Relaxed structures: Ga2BAs3

In Ga2BAs3, every Ga atom was replaced by Al or In. Each began in the structure of Ga2BAs3, and the atoms and the lattice relaxed within its symmetry.

Ga2BAs3 (P3m1), relaxed in PBE (Quantum ESPRESSO):
{"group": "P3m1", "cell": {"a": 3.849, "c": 9.529}, "sites": [["As", "1a", 0, 0, 0.2469], ["As", "1b", "1/3", "2/3", 0.8909], ["As", "1c", "2/3", "1/3", 0.6053], ["B", "1b", "1/3", "2/3", 0.6729], ["Ga", "1a", 0, 0, 0.989], ["Ga", "1c", "2/3", "1/3", 0.3451]]}

Al2BAs3 (P3m1), relaxed in PBE (Quantum ESPRESSO):
{"group": "P3m1", "cell": {"a": 3.839, "c": 9.561}, "sites": [["Al", "1a", 0, 0, 0.9896], ["Al", "1c", "2/3", "1/3", 0.3448], ["As", "1a", 0, 0, 0.2466], ["As", "1b", "1/3", "2/3", 0.8912], ["As", "1c", "2/3", "1/3", 0.6048], ["B", "1b", "1/3", "2/3", 0.6731]]}

In2BAs3 (P3m1), relaxed in PBE (Quantum ESPRESSO):
{"group": "P3m1", "cell": {"a": 4.067, "c": 10.171}, "sites": [["As", "1a", 0, 0, 0.2441], ["As", "1b", "1/3", "2/3", 0.8776], ["As", "1c", "2/3", "1/3", 0.6146], ["B", "1b", "1/3", "2/3", 0.6753], ["In", "1a", 0, 0, 0.9859], ["In", "1c", "2/3", "1/3", 0.3526]]}

In2BAs3 (P3m1), held on the lattice of Ga2BAs3, relaxed in PBE (Quantum ESPRESSO):
{"group": "P3m1", "cell": {"a": 3.849, "c": 9.526}, "sites": [["As", "1a", 0, 0, 0.2445], ["As", "1b", "1/3", "2/3", 0.8756], ["As", "1c", "2/3", "1/3", 0.6179], ["B", "1b", "1/3", "2/3", 0.6677], ["In", "1a", 0, 0, 0.9874], ["In", "1c", "2/3", "1/3", 0.3568]]}
